Relaxed structures: RuB2

The amount of Ga in RuB2 was varied, by putting it in place of one B atom in cells of 24, 12 and 6 atoms. In each cell the atoms and the lattice relaxed.

Ga substituting for B in RuB2 (Pmmn), 6.25% Ga, relaxed in r2SCAN (VASP) (doubtful):
24
Lattice="0 4.7102 4.0888 0 -4.6921 4.0678 5.896 0.0091 4.0783" pbc="T T T"
B 1.474 -1.344 2.65
Ga 1.474 1.38 2.68
Ru 3.138 -0.092 3.492
Ru 1.474 -2.249 4.619
Ru 1.474 2.475 4.808
B 3.11 -3.824 5.472
B 2.957 -0.92 5.542
B 5.734 0.878 5.482
B 5.864 -0.917 5.576
B 0.008 0.96 5.577
B 2.94 0.96 5.577
B 2.98 3.784 5.586
B 1.474 -1.23 6.615
B 4.436 -3.277 6.665
B 4.368 -1.447 6.666
B 4.408 1.425 6.676
B 1.474 1.464 6.682
B 4.476 3.254 6.676
Ru 0.039 0.025 7.515
Ru 2.909 0.025 7.515
Ru 5.706 -0.083 7.57
Ru 4.386 -2.355 8.775
Ru 4.458 2.346 8.785
B 5.887 -0.911 9.62

Ga substituting for B in RuB2 (Pmmn), 6.25% Ga, relaxed in PBEsol (VASP):
24
Lattice="0 4.6904 4.075 0 -4.6706 4.0521 5.8518 0.0099 4.0636" pbc="T T T"
B 1.463 -1.332 2.638
Ga 1.463 1.376 2.672
Ru 3.115 -0.092 3.488
Ru 1.463 -2.248 4.595
Ru 1.463 2.47 4.785
B 3.084 -3.8 5.449
B 2.937 -0.918 5.522
B 5.693 0.88 5.46
B 5.817 -0.911 5.555
B 0.013 0.954 5.553
B 2.913 0.954 5.553
B 2.961 3.77 5.567
B 4.408 -3.263 6.641
B 4.331 -1.439 6.643
B 1.463 -1.226 6.592
B 4.37 1.418 6.652
B 1.463 1.46 6.657
B 4.446 3.241 6.655
Ru 0.039 0.025 7.497
Ru 2.887 0.025 7.497
Ru 5.663 -0.082 7.552
Ru 4.353 -2.339 8.734
Ru 4.425 2.342 8.745
B 5.841 -0.908 9.586

Ga substituting for B in RuB2 (Pmmn), 12.5% Ga, relaxed in r2SCAN (VASP) (doubtful):
12
Lattice="-2.9589 -0.0281 -4.1409 2.9589 -0.0281 -4.1409 2.9589 -4.813 -0.0322" pbc="T T T"
Ru 1.479 -2.377 -7.55
B 2.833 -3.962 -6.879
B -0.005 -0.988 -6.794
B 1.479 -3.404 -5.648
B 1.479 -1.489 -5.612
Ru -0.072 -0.153 -4.753
Ru 1.479 -2.353 -3.578
B 3.085 -3.934 -2.738
B 0.005 -0.96 -2.654
B 1.479 -1.305 -1.593
Ga 1.479 -3.353 -1.44
Ru 0.072 -0.125 -0.612

Ga substituting for B in RuB2 (Pmmn), 12.5% Ga, relaxed in PBEsol (VASP):
12
Lattice="-2.9317 -0.0307 -4.1251 2.9317 -0.0307 -4.1251 2.9317 -4.8 -0.0352" pbc="T T T"
Ru 1.466 -2.364 -7.53
B 2.804 -3.955 -6.862
B -0.005 -0.989 -6.768
B 1.466 -3.397 -5.628
B 1.466 -1.486 -5.592
Ru -0.069 -0.159 -4.724
Ru 1.466 -2.356 -3.575
B 3.059 -3.925 -2.736
B 0.005 -0.959 -2.643
B 1.466 -1.307 -1.584
Ga 1.466 -3.342 -1.436
Ru 0.069 -0.128 -0.599

Ga substituting for B in RuB2 (Pmmn), 25% Ga, relaxed in r2SCAN (VASP) (doubtful):
6
Lattice="-2.9306 0 0 0 -0.1518 -4.2429 0 -5.1239 -0.1787" pbc="T T T"
Ru -1.465 -2.475 -3.592
B 0 -4.26 -3.162
B 0 -1.024 -2.731
B -1.465 -1.507 -1.608
Ga -1.465 -3.641 -1.464
Ru 0 -0.359 -0.618

Ga substituting for B in RuB2 (Pmmn), 25% Ga, relaxed in PBEsol (VASP):
6
Lattice="-2.8803 0 0 0 -0.181 -4.2233 0 -5.1673 -0.2116" pbc="T T T"
Ru -1.44 -2.496 -3.584
B 0 -4.297 -3.26
B 0 -1.032 -2.703
B -1.44 -1.551 -1.604
Ga -1.44 -3.688 -1.453
Ru 0 -0.398 -0.596
